Computed properties of Ba4MgZn3Al2 (Cm)

Ba4MgZn3Al2 was modelled from Sr2Zn2Al (Immm) by replacing Sr by Ba, then replacing 25% of the Zn by Mg in an ordered pattern.

Our DFT code relaxed the cell in r2SCAN, with our DFT code's soft PAW datasets, plane waves to 500 eV, Gaussian smearing of 0.1 eV. A copy was also relaxed with the hybrid HSE06 (our DFT code), PBEsol (our DFT code) and the machine-learned potential PET-OMat-S.

Computing times, on virtual CPUs of a shared AMD EPYC server
Method | k-points | One run
r2SCAN (our DFT code) | 5×5×4 | 1.8 min on 1 CPU
r2SCAN (VASP) | 5×5×4 | not given
PBEsol (our DFT code) | 5×5×4 | 55 s on 1 CPU
r2SCAN+SOC (our DFT code) | 5×5×4 | 2.5 min on 2 CPUs
HSE06 (our DFT code) | 5×5×4 | 1.9 min on 4 CPUs
PET-OMat-S | n/a | under 1 s on 1 CPU
One run is the wall time to compute the 10-atom cell from scratch, at fixed geometry with those k-points, plus any analysis of its bands, orbitals and charges, which differs between methods.

HSE06 tends to make a metal's bands too wide and its moments too large, so a GGA is often nearer to measurement. The density of states is a broadened average over interpolated bands, and can be 20% or more from the value at the Fermi level itself.

data_Ba4MgZn3Al2
_symmetry_space_group_name_H-M 'Cm'
_symmetry_Int_Tables_number 8
_cell_length_a 7.816
_cell_length_b 10.731
_cell_length_c 7.798
_cell_angle_alpha 90
_cell_angle_beta 106.98
_cell_angle_gamma 90
loop_
_atom_site_label
_atom_site_fract_x
_atom_site_fract_y
_atom_site_fract_z
Al1 0.742 0 0.7481
Al2 0.2496 0 0.2604
Mg1 0.1325 0 0.871
Zn1 0.5863 0 0.4117
Zn2 0.3721 0 0.6252
Zn3 0.9119 0 0.0904
Ba1 0.03 0.3189 0.0135
Ba2 0.4728 0.3148 0.4831

At 0 K, r2SCAN finds no imaginary vibration at the zone centre. Its r2SCAN energy of mixing from Ba2Zn2Al and Ba2Mg2Al in the Immm structure is +6 meV/atom.

Property | r2SCAN | HSE06 | PBEsol | PET-OMat-S
Formation energy (eV/atom) | −0.204 | −0.178 | −0.166 | −0.161
Volume per atom (Å³) | 31.27 | 31.90 | 29.65 | 31.72
Bulk modulus (GPa) | n/a | n/a | 29 | 22
Density of states within 0.4 eV of E_F (states/eV per atom) | 0.63 | 0.57 | 0.70 | n/a
Shear modulus (GPa) | n/a | n/a | 15 | 12
Debye temperature from elasticity (K) | n/a | n/a | 195 | 172

It has no band gap in r2SCAN. It has none in HSE06 either.